Relaxed structures: Ti6NbN7

The amount of C in Ti6NbN7 was varied, by putting it in place of one N atom (site 1 of 4) in cells of 42 and 14 atoms. In each cell the atoms and the lattice relaxed.

C substituting for N (site 1 of 4) in Ti6NbN7 (R-3m), 4.76% C, relaxed in PBE:
42
Lattice="0.0007 -2.6148 4.5306 0.0013 2.6162 4.5314 -17.3401 -0.8743 -1.5143" pbc="T T T"
Nb -17.332 -0.877 -1.5
Ti -14.801 -0.032 -0.005
Ti -7.448 -0.002 0.001
Nb -17.328 -0.884 1.489
N -13.556 -0.874 1.507
Ti -9.894 -0.871 1.512
N -6.227 -0.872 1.509
Ti -2.543 -0.872 1.51
N -15.985 0.869 1.507
Ti -12.336 0.871 1.509
N -8.666 0.871 1.508
Ti -4.999 0.867 1.509
N -15.985 -1.745 3.017
Ti -12.336 -1.744 3.019
N -8.666 -1.744 3.018
Ti -4.999 -1.742 3.015
N -1.36 -1.743 3.022
Ti -14.806 0.013 3.043
N -11.11 -0.003 3.015
Ti -7.444 -0.002 3.017
N -3.779 0.001 3.022
N -13.555 1.742 3.017
Ti -2.566 1.743 3.022
N -11.11 -2.613 4.528
N -3.778 -2.615 4.529
Nb -17.331 -0.859 4.532
N -13.555 -0.873 4.527
Ti -9.889 -0.875 4.527
N -6.224 -0.872 4.53
Ti -2.566 -0.87 4.53
C -16.005 0.87 4.527
Ti -12.308 0.869 4.526
N -8.668 0.872 4.53
Ti -5.002 0.875 4.535
N -1.353 0.871 4.529
N -1.359 -1.742 6.042
Ti -14.799 0.013 6.011
N -11.11 -0.002 6.041
Ti -7.446 0.002 6.04
N -3.777 -0.001 6.041
Ti -9.889 -0.872 7.547
N -6.224 -0.871 7.55

C substituting for N (site 1 of 4) in Ti6NbN7 (R-3m), 14.3% C, relaxed in PBE:
14
Lattice="0 0 3.0302 0 -2.6242 1.5151 17.3296 0.8747 -1.5151" pbc="T T T"
Nb 0.015 0 0
N 3.809 0 0
Ti 7.45 0 0
N 11.106 0 0
Ti 14.758 0 0
C 1.323 -0.875 1.515
Ti 5.022 -0.875 1.515
N 8.673 -0.875 1.515
Ti 12.33 -0.875 1.515
N 15.961 -0.875 1.515
Ti 2.523 -1.749 3.03
N 6.234 -1.749 3.03
Ti 9.892 -1.749 3.03
N 13.546 -1.749 3.03
